Orthorhombic MoCr2Ge from first principles

The starting structure is a calculated one from the Open Quantum Materials Database.

Structure relaxed by r2SCAN in the program VASP. Relaxed separately: PBEsol (VASP) and the machine-learned potential MACE-MPA-0.

Computing times, on virtual CPUs of a shared Intel Xeon server
Method | k-points | One run
r2SCAN (VASP) | 8×8×8 | not given
r2SCAN (GPAW) | 8×8×8 | 3.5 min on 8 CPUs
PBEsol (VASP) | 8×8×8 | not given
MS2 (VASP) | 8×8×8 | not given
MACE-MPA-0 | n/a | under 1 s on 1 CPU
PBEsol+DMFT (w2dynamics) | 8×8×8 | not given
One run is the wall time to compute the 8-atom cell from scratch, at fixed geometry with those k-points, plus any analysis of its bands, orbitals and charges, which differs between methods. DMFT's k-points and times are for primitive cells, which can have fewer atoms, and one run covers its bands and all the iterations of its loop.

The properties listed below are for a state with no moment on Cr. The density of states is a broadened average over interpolated bands, and can be 20% or more from the value at the Fermi level itself.

data_MoCr2Ge
_symmetry_space_group_name_H-M 'Ama2'
_symmetry_Int_Tables_number 40
_cell_length_a 4.658
_cell_length_b 6.659
_cell_length_c 6.67
_cell_angle_alpha 90
_cell_angle_beta 90
_cell_angle_gamma 90
loop_
_atom_site_label
_atom_site_fract_x
_atom_site_fract_y
_atom_site_fract_z
Cr1 0 0 0.6314
Cr2 0.25 0.1275 0.2507
Ge1 0.75 0.2373 0.3785
Mo1 0.25 0.3746 0.4996

Property | r2SCAN | PBEsol | MACE-MPA-0
Formation energy (eV/atom) | 0.058 | −0.135 | −0.061
Volume per atom (Å³) | 12.93 | 12.76 | 13.28
Bulk modulus (GPa) | n/a | n/a | 209
Density of states at E_F (states/eV per atom) | 0.67 | 0.71 | n/a

It has no band gap in r2SCAN, and the states at the Fermi level are mainly Cr d. Dynamical mean-field theory (PBEsol+DMFT in w2dynamics; U = 4.5 eV and J = 0.7 eV on Cr d; U = 3.2 eV and J = 0.53 eV on Mo d) describes the paramagnet at 600 K. Such results depend on U and J. The paramagnet is a Fermi liquid. It has a mass enhancement of 1.3 and no large unscreened d moment.

At 0 K, MACE-MPA-0 finds no imaginary vibration in a supercell of 64 atoms. In r2SCAN it is unstable against its elements.